PtNi3CuAl3 (P4mm)

The starting structure is that of PtNi3Al4 (P4/mmm), with 1/4 of the Al replaced by Cu in one ordered arrangement.

We optimised the atoms and lattice with plane-wave PBE in VASP, keeping the symmetry. For comparison we relaxed it with the machine-learned potential PET-OMat-S.

Computing times, on virtual CPUs of a shared server
Method | k-points | One run
PBE (VASP) | 13×13×3 | 3.2 min on 1 CPU
r2SCAN (VASP) | 13×13×3 | 8.7 min on 2 CPUs
PET-OMat-S | n/a | under 1 s on 1 CPU
One run is the wall time to compute the 8-atom cell from scratch, at fixed geometry with those k-points, plus any analysis of its bands, orbitals and charges, which differs between methods.

The density of states is a broadened average over interpolated bands, and can be 20% or more from the value at the Fermi level itself. The properties listed below are for a state with no moment on Ni.

The crystal is tetragonal (P4mm). Its primitive cell in POSCAR format:
PtNi3CuAl3
1.0
2.9137 0 0
0 2.9137 0
0 0 11.8131
Al Ni Cu Pt
3 3 1 1
Direct
0 0 0.1361
0 0 0.3801
0 0 0.6246
0.5 0.5 0.2599
0.5 0.5 0.5016
0.5 0.5 0.7376
0 0 0.8573
0.5 0.5 0.0028

At 0 K, PET-OMat-S finds no imaginary vibration in a supercell of 32 atoms.

Formation energy (eV/atom): PBE gives −0.583, PET-OMat-S gives −0.577
Volume per atom (Å³): PBE gives 12.54, PET-OMat-S gives 12.45
Bulk modulus (GPa): PET-OMat-S gives 166
Density of states at E_F (states/eV per atom): PBE gives 0.43

It has no band gap in PBE, and the states at the Fermi level are mainly Ni d. The force field EAM has no result, as it relaxes the crystal to another structure.